Computed properties of CsRbH4P2 (Pm)

This crystal was modelled from CsKH4N2 (Pm) by replacing K by Rb, then replacing N by P.

Method
Structure relaxed by r2SCAN in our DFT code. Also run on that structure: the hybrid HSE06 (our DFT code) and RPA@r2SCAN (VASP). Relaxed separately: PBEsol (our DFT code).

Computing times, on virtual CPUs of a shared Intel Xeon server
Method | k-points | One run
r2SCAN (our DFT code) | 6×7×4 | 3.3 min on 1 CPU
PBEsol (our DFT code) | 6×7×4 | 76 s on 1 CPU
r2SCAN+rVV10 (our DFT code) | 6×7×4 | 1.8 min on 1 CPU
B3PW91 (VASP) | 3×4×2 | not given
HSE06 (our DFT code) | 4×4×3 | 4.1 min on 1 CPU
RPA@r2SCAN (VASP) | n/a | not given
One run is the wall time to compute the 8-atom cell from scratch, at fixed geometry with those k-points, plus any analysis of its bands, orbitals and charges, which differs between methods. Semilocal runs correct the energies, forces and stresses of HSE06 (our DFT code) for a coarse k-mesh, and a single run's time leaves them out. The RPA's time for a cell covers about twenty starts of its program, on the primitive cell and several k-meshes, which count as one run.

The formation energy's elemental references include orthorhombic P. The RPA's numerical error is about 5 meV per atom in a crystal with a clear gap and 15 in one without, or at times three times that, so it doesn't resolve smaller differences. The HSE06 k-mesh is coarse, which can put its gap about 0.05 eV off.

Structure
The crystal is monoclinic (Pm). Its primitive cell in extended XYZ format, in Å:
8
Lattice="5.8116 0 0.1937 0 4.6277 0 -1.1082 0 7.3799" pbc="T T T"
H 1.903 1.282 6.194
H 1.903 3.345 6.194
H -0.025 1.032 4.322
H -0.025 3.595 4.322
P -0.152 0 3.346
P 2.132 2.314 7.153
Rb 2.788 2.314 3.378
Cs -0.859 0 7.148

Stability
At 0 K, r2SCAN finds no imaginary vibration at the zone centre, though the machine-learned potential MACE-MPA-0+D3(BJ) finds a vibration that is very soft or unstable.

Properties
Band gap (eV): r2SCAN gives 2.34, HSE06 gives 2.91, PBEsol gives 1.92
Formation energy (eV/atom): r2SCAN gives −0.361, PBEsol gives −0.286, RPA@r2SCAN gives −0.343
Volume per atom (Å³): r2SCAN gives 24.93, PBEsol gives 23.54
Mean static permittivity: r2SCAN gives 6.5, PBEsol gives 7.2
Bulk modulus (GPa): PBEsol gives 11
Harmonic-mean electron mass (m_e): r2SCAN gives 0.698, HSE06 gives 0.377, PBEsol gives 0.718

In r2SCAN the gap is nearly direct; the valence edge is mainly P p; the conduction edge is mainly P p and Cs d.